Computed properties of CdZn7S4Se4 (P3m1)

CdZn7S4Se4 was modelled from HgZn7S4Se4 (P3m1; itself made from ZnS by substitution) by replacing Hg by Cd.

Method
Structure relaxed by r2SCAN in our DFT code. Also run on that structure: the hybrid HSE06 (our DFT code).

Computing times, on virtual CPUs of a shared AMD EPYC server
Method | k-points | One run
r2SCAN (our DFT code) | 8×8×1 | 96 s on 1 CPU
r2SCAN+SOC (our DFT code) | 8×8×1 | 2.2 min on 2 CPUs
TASK (VASP) | 8×8×1 | not given
MN12-SX (VASP) | 5×5×1 | not given
HSE06 (our DFT code) | 5×5×1 | 1.7 min on 2 CPUs
One run is the wall time to compute the 16-atom cell from scratch, at fixed geometry with those k-points, plus any analysis of its bands, orbitals and charges, which differs between methods.

The formation energy's elemental references include the S8 molecule. For the thermal conductivity, force constants were fitted to randomly displaced supercells, with k-meshes of their own, for the phonons' Boltzmann equation with three-phonon, four-phonon and isotope scattering. The crystal is perfect, ordered and at its 0 K volume, and conduction and scattering by electrons are left out. With r2SCAN or PBEsol, half of about 90 measured crystals came within a fifth and nine in ten within a factor of 2, not counting the softest and most anharmonic, for which no value is given. A random alloy can conduct several times less than an ordered one, and tens of times less if its masses differ widely. A learned potential lacks long-range dipole forces, and is typically 10 to 25% from DFT.

Structure
The crystal is trigonal, P3m1 (No. 156), with a = 3.937 Å, c = 25.990 Å. Its sites are S 1b (1/3, 2/3, 0.9739), 1a (0, 0, 0.2185), 1b (1/3, 2/3, 0.3364), 1b (1/3, 2/3, 0.7287); Zn 1a (0, 0, 0.7564), 1a (0, 0, 0.1289), 1c (2/3, 1/3, 0.0012), 1b (1/3, 2/3, 0.8843), 1b (1/3, 2/3, 0.2463), 1a (0, 0, 0.3638), 1c (2/3, 1/3, 0.4911); Se 1c (2/3, 1/3, 0.5848), 1a (0, 0, 0.8509), 1a (0, 0, 0.4582), 1c (2/3, 1/3, 0.0956); Cd 1b (1/3, 2/3, 0.6315).

Properties
Property | r2SCAN | HSE06
Band gap (eV) | 1.35 | 1.87
Formation energy (eV/atom) | −0.876 | n/a
Volume per atom (Å³) | 21.80 | n/a
Mean lattice thermal conductivity at 300 K (W/(m K)) | 6.87 | n/a

In r2SCAN the gap is direct; the valence edge is mainly Se p. LDA in the program VASP disagrees on the band gap, giving 0.62 eV. Local-orbital LDA in the program CP2K disagrees on the band gap, giving 0.72 eV.

Stability
At 0 K, r2SCAN finds no imaginary vibration at the zone centre, though PBEsol in our DFT code finds a vibration that is very soft or unstable.